Crystal record: TiV3W8 (P-4m2)

TiV3W8 was built from TiCr2 (Fd-3m) by replacing 75% of the Ti by V in an ordered pattern, then replacing Cr by W.

VASP relaxed the cell in r2SCAN, with PBE PAW potentials (Ti_sv, V_sv, W_sv), a 500 eV cutoff, Gaussian smearing of 0.1 eV. That geometry also served for LDA (VASP). A copy was also relaxed with PBEsol (Quantum ESPRESSO) and the machine-learned potential PET-OMat-S.

Computing times, on virtual CPUs of a shared Intel Xeon server
Method | k-points | One run
r2SCAN (VASP) | 7×7×5 | not given
r2SCAN (GPAW) | 7×7×5 | 10 min on 8 CPUs
PBEsol (Quantum ESPRESSO) | 7×7×5 | not given
LDA (VASP) | 7×7×5 | not given
MN15-L (VASP) | 7×7×5 | not given
PET-OMat-S | n/a | under 1 s on 1 CPU
PBEsol+DMFT (w2dynamics) | 8×8×6 | not given
One run is the wall time to compute the 12-atom cell from scratch, at fixed geometry with those k-points, plus any analysis of its bands, orbitals and charges, which differs between methods. DMFT's k-points and times are for primitive cells, which can have fewer atoms, and one run covers its bands and all the iterations of its loop.

r2SCAN tends to overstate a metal's moments. The density of states is a broadened average over interpolated bands, and can be 20% or more from the value at the Fermi level itself. The spins were started parallel, and another order may lie lower.

Tetragonal, P-4m2 (No. 115), with a = 5.217 Å, c = 7.395 Å
V 2g (0, 1/2, 0.246), 1d (0, 0, 1/2)
Ti 1b (1/2, 1/2, 0)
W 4j (0.249, 0, 0.127), 4k (1/2, 0.249, 0.377)

Formation energy (eV/atom): r2SCAN gives 0.323, PBEsol gives 0.347, PET-OMat-S gives 0.341
Spin moment per atom (μB): r2SCAN gives 0.18, PBEsol gives 0.08, LDA gives 0.06
Volume per atom (Å³): r2SCAN gives 16.77, PBEsol gives 16.38, PET-OMat-S gives 16.95
Bulk modulus (GPa): PET-OMat-S gives 211
Density of states within 0.4 eV of E_F (states/eV per atom): r2SCAN gives 0.81, PBEsol gives 1.09, LDA gives 1.16

It has no band gap in r2SCAN, and the states at the Fermi level are mainly V d and W d. Dynamical mean-field theory (PBEsol+DMFT in w2dynamics; U = 3.7 eV and J = 0.57 eV on Ti d; U = 4.9 eV and J = 0.64 eV on V d) describes the paramagnet at 600 K. Such results depend on U and J. The paramagnet is a Fermi liquid. It has a mass enhancement of 1.4 and unscreened d moments of up to 0.8 μB.

At 0 K, PET-OMat-S finds no imaginary vibration in a supercell of 48 atoms. In r2SCAN it is unstable against its elements.